Relaxed structures: GeSi2N4

In GeSi2N4, every Ge atom was replaced by Sn or Hf. Each began in the structure of GeSi2N4, and the atoms and the lattice relaxed within its symmetry.

SnSi2N4 (Imma), relaxed in PBEsol (VASP):
{"group": "Imma", "cell": {"a": 5.797, "b": 5.835, "c": 8.184}, "sites": [["N", "8h", 0, 0.0171, 0.2418], ["N", "8i", 0.2411, 0.25, 0.017], ["Si", "4c", 0.25, 0.25, 0.25], ["Si", "4e", 0, 0.25, 0.8838], ["Sn", "4b", 0, 0, 0.5]]}

HfSi2N4 (Imma), relaxed in r2SCAN (VASP):
{"group": "Imma", "cell": {"a": 5.822, "b": 5.866, "c": 8.182}, "sites": [["Hf", "4b", 0, 0, 0.5], ["N", "8h", 0, 0.0177, 0.2404], ["N", "8i", 0.2421, 0.25, 0.012], ["Si", "4c", 0.25, 0.25, 0.25], ["Si", "4e", 0, 0.25, 0.8851]]}

HfSi2N4 (Imma), held on the lattice of GeSi2N4, relaxed in r2SCAN (VASP):
{"group": "Imma", "cell": {"a": 5.577, "b": 5.596, "c": 7.898}, "sites": [["Hf", "4b", 0, 0, 0.5], ["N", "8h", 0, 0.0162, 0.2393], ["N", "8i", 0.2372, 0.25, 0.0144], ["Si", "4c", 0.25, 0.25, 0.25], ["Si", "4e", 0, 0.25, 0.8816]]}
